Ba2CaTaO6 (C2/m)

The starting structure is a calculated one from the Open Quantum Materials Database.

The geometry is from PBEsol (our DFT code, 420 eV cutoff) under symmetry constraints. Single-point runs followed with the hybrid HSE06 (our DFT code) and the hybrid HISS (our DFT code). Values from the machine-learned potential SevenNet-l3i5 follow a separate relaxation.

Computing times, on virtual CPUs of a shared AMD EPYC server
Method | k-points | One run
PBEsol (our DFT code) | 7×7×7 | 73 s on 1 CPU
r2SCAN (VASP) | 7×7×7 | not given
HSE06 (our DFT code) | 7×7×7 | 74 s on 6 CPUs
HISS (our DFT code) | 7×7×7 | 89 s on 6 CPUs
SevenNet-l3i5 | n/a | under 1 s on 1 CPU
One run is the wall time to compute the 10-atom cell from scratch, at fixed geometry with those k-points, plus any analysis of its bands, orbitals and charges, which differs between methods.

HSE06 tends to make a metal's bands too wide and its moments too large, so a GGA is often nearer to measurement. HISS tends to make a metal's bands too wide and its moments too large, so a GGA is often nearer to measurement. HISS is a doubly range-separated hybrid on PBE, with exact exchange only at middle range. The density of states is a broadened average over interpolated bands, and can be 20% or more from the value at the Fermi level itself.

The crystal is monoclinic (C2/m). Its primitive cell in extended XYZ format, in Å:
10
Lattice="5.157 -2.9698 -0.0061 5.157 2.9698 -0.0061 -3.4707 0 4.9143" pbc="T T T"
O 2.051 0 1.013
O 4.792 0 3.889
O 4.449 -1.394 1.481
O 2.394 1.394 3.422
O 2.394 -1.394 3.422
O 4.449 1.394 1.481
Ca 0 0 0
Ba -0.017 0 3.66
Ba 6.86 0 1.242
Ta 3.422 0 2.451

At 0 K, PBEsol finds no imaginary vibration at the zone centre.

Property | Method and value
Formation energy (eV/atom) | PBEsol gives −2.880, SevenNet-l3i5 gives −2.812
Volume per atom (Å³) | PBEsol gives 15.04, SevenNet-l3i5 gives 15.84
Bulk modulus (GPa) | PBEsol gives 112, SevenNet-l3i5 gives 106
Density of states at E_F (states/eV per atom) | PBEsol gives 0.97, HSE06 gives 0.71, HISS gives 0.70
Shear modulus (GPa) | PBEsol gives 41, SevenNet-l3i5 gives 39
Debye temperature from elasticity (K) | PBEsol gives 338, SevenNet-l3i5 gives 336
Highest phonon at Γ (cm⁻¹) | PBEsol gives 755, SevenNet-l3i5 gives 726

It has no band gap in PBEsol, and the states at the Fermi level are mainly O p. It has none in HSE06 or HISS either.